Co2Ni2ZnSn11 (P2/m)

The starting structure is that of Co4ZnGa11 (P2/m), with the Co on one of its sites replaced by Ni, and Ga replaced by Sn.

VASP relaxed the atoms and the lattice in PBE, with PBE PAW potentials (Co, Ni_pv, Zn, Sn_d), a 520 eV cutoff, Gaussian smearing of 0.1 eV and 4×4×4 k-points along the computed cell's own vectors. The spins are collinear and spin–orbit coupling is left out, so no moment has an orbital part. An atom's moment is the part within a sphere round it, so the atoms' moments needn't add up to the cell's.

Computing times, on virtual CPUs of a shared server
Method | k-points | Work | Runs | Total CPU time
PBE (VASP) | 4×4×4 | 1 cell of 16 atoms, relaxed | 6 | 6.1 h
A total includes any relaxation, mostly from another method's geometry, and further runs for band edges, spin states, other properties or references, whose cells and meshes can differ.

A machine-learned potential finds that the relaxed structure, once disturbed, distorts and gains about 76 meV per atom or more. The PBE formation energy is against the pure elements, each relaxed by the same method, and has no fitted corrections. In a test on known compounds, such values lay typically 0.05 eV per atom from measured enthalpies, and over 0.18 in one case of ten.

Net spin moment of the 16-atom cell: PBE gives 0.00 μB
Formation energy: PBE gives 0.073 eV/atom
Volume: PBE gives 22.29 Å³ per atom

In PBE the state given has no atom with a moment of 0.1 μB or more, and no gap or one of under 0.1 eV. Its spins started with sizes of 2.5 μB on Co and 1.5 μB on Ni. The crystal was first relaxed from a start with parallel spins, and two other patterns of signs were then tried at that geometry. Both ended with much the same moments as the first. An order that wasn't tried may lie lower. The relaxation kept the symmetry of the atoms and their starting spins. Any distortions of under 0.02 Å were then averaged out.

As the formation energy is positive, the crystal is unstable against its elements in this method.

The crystal is monoclinic (P2/m). Its 16-atom cell in extended XYZ format, in Å:
16
Lattice="6.6042 0 0.109 0 7.8088 0 0.0973 0 6.9174" pbc="T T T"
Co 2.379 0 2.341
Co 4.322 0 4.685
Ni 0.982 3.904 5.84
Ni 5.719 3.904 1.187
Zn 3.302 0 0.055
Sn 2.328 6.04 4.677
Sn 4.373 6.04 2.349
Sn 1.127 1.96 1.094
Sn 5.574 1.96 5.932
Sn 4.373 1.769 2.349
Sn 2.328 1.769 4.677
Sn 5.574 5.849 5.932
Sn 1.127 5.849 1.094
Sn 0.049 3.904 3.459
Sn 0.049 0 3.459
Sn 3.302 3.904 0.055

Spin moments in μB, in the same order of atoms:
PBE: 0.00 0.00 0.00 0.00 0.00 0.00 0.00 0.00 0.00 0.00 0.00 0.00 0.00 0.00 0.00 0.00